ZrScZn4 (P63mc)

This crystal was modelled from ScZn2 (P63/mmc) by replacing 50% of the Sc by Ag in an ordered pattern, then replacing Ag by Zr.

How was it computed?
The geometry is from r2SCAN (500 eV cutoff) under symmetry constraints. Values from the hybrid HSE06, PBEsol and the machine-learned potential PET-OMAD-S follow a separate relaxation.

Computing times, on virtual CPUs of a shared Intel Xeon server
Method | k-points | One run
r2SCAN | 7×7×4 | 1.8 min on 1 CPU
PBEsol | 7×7×4 | 82 s on 1 CPU
r2SCAN+SOC | 7×7×4 | 3.1 min on 2 CPUs
HSE06 | 7×7×4 | 2.3 min on 8 CPUs
PET-OMAD-S | n/a | under 1 s on 1 CPU
One run is the wall time to compute the 12-atom cell from scratch, at fixed geometry with those k-points, plus any analysis of its bands, orbitals and charges, which differs between methods.

HSE06 tends to make a metal's bands too wide and its moments too large, so a GGA is often nearer to measurement. The density of states is a broadened average over interpolated bands, and can be 20% or more from the value at the Fermi level itself.

Where are the atoms?
data_ZrScZn4
_symmetry_space_group_name_H-M 'P63mc'
_symmetry_Int_Tables_number 186
_cell_length_a 5.224
_cell_length_b 5.224
_cell_length_c 8.361
_cell_angle_alpha 90
_cell_angle_beta 90
_cell_angle_gamma 120
loop_
_atom_site_label
_atom_site_fract_x
_atom_site_fract_y
_atom_site_fract_z
Zr1 0.3333 0.6667 0.0638
Sc1 0.3333 0.6667 0.4349
Zn1 0 0 0.003
Zn2 0.3429 0.1714 0.2495

What does the calculation predict?
Property | r2SCAN | HSE06 | PBEsol | PET-OMAD-S
Formation energy (eV/atom) | −0.336 | −0.281 | −0.317 | −0.328
Volume per atom (Å³) | 16.47 | 16.96 | 16.09 | 16.07
Bulk modulus (GPa) | 103 | n/a | 105 | 95
Density of states within 0.4 eV of E_F (states/eV per atom) | 0.88 | 0.73 | 0.95 | n/a
Shear modulus (GPa) | 61 | n/a | 59 | 49
Debye temperature from elasticity (K) | 392 | n/a | 386 | 352
Highest phonon at Γ (cm⁻¹) | n/a | n/a | 264 | 260

It has no band gap in r2SCAN, and the states at the Fermi level are mainly Zr d and Sc d. It has none in HSE06 either.

What is known of its stability?
At 0 K, PBEsol finds no imaginary vibration at the zone centre.